Hf2RuSi2 (P4/mbm)

The starting structure is a calculated one from the Open Quantum Materials Database.

Method
Our DFT code relaxed the cell in r2SCAN, with our DFT code's soft PAW datasets, plane waves to 500 eV, Gaussian smearing of 0.1 eV. That geometry also served for the hybrid HSE06 (our DFT code). A copy was also relaxed with PBEsol (our DFT code).

Computing times, on virtual CPUs of a shared AMD EPYC server
Method | k-points | One run
r2SCAN (our DFT code) | 5×5×8 | 57 s on 1 CPU
r2SCAN (VASP) | 5×5×8 | not given
PBEsol (our DFT code) | 5×5×8 | 34 s on 1 CPU
TM (VASP) | 5×5×8 | not given
r2SCAN+SOC (our DFT code) | 5×5×8 | 73 s on 2 CPUs
HSE06 (our DFT code) | 5×5×8 | 62 s on 6 CPUs
HSE12s (our DFT code) | 5×5×8 | 76 s on 6 CPUs
One run is the wall time to compute the 10-atom cell from scratch, at fixed geometry with those k-points, plus any analysis of its bands, orbitals and charges, which differs between methods.

HSE06 tends to make a metal's bands too wide and its moments too large, so a GGA is often nearer to measurement. The density of states is a broadened average over interpolated bands, and can be 20% or more from the value at the Fermi level itself.

Structure
The crystal is tetragonal (P4/mbm). Its primitive cell in JSON:
{"lattice_angstrom": [[6.2786, 0.0, 0.0], [0.0, 6.2786, 0.0], [0.0, 0.0, 4.1016]], "species": ["Si", "Si", "Si", "Si", "Ru", "Ru", "Hf", "Hf", "Hf", "Hf"], "fractional": [[0.3646, 0.8646, 0.5], [0.6354, 0.1354, 0.5], [0.1354, 0.3646, 0.5], [0.8646, 0.6354, 0.5], [0.0, 0.0, 0.5], [0.5, 0.5, 0.5], [0.1733, 0.6733, 0.0], [0.8267, 0.3267, 0.0], [0.3267, 0.1733, 0.0], [0.6733, 0.8267, 0.0]]}

Properties
Property | r2SCAN | HSE06 | PBEsol
Formation energy (eV/atom) | −0.925 | n/a | −0.928
Volume per atom (Å³) | 16.17 | n/a | 15.94
Bulk modulus (GPa) | n/a | n/a | 191
Density of states at E_F (states/eV per atom) | 0.32 | 0.25 | 0.34

It has no band gap in r2SCAN, and the states at the Fermi level are mainly Hf d and Ru d. It has none in HSE06 or HSE12s either.

Stability
At 0 K, PBEsol finds no imaginary vibration at the zone centre, though the machine-learned potential MACE-MPA-0 finds it unstable, with imaginary vibration in a supercell of 80 atoms (down to 47i cm⁻¹).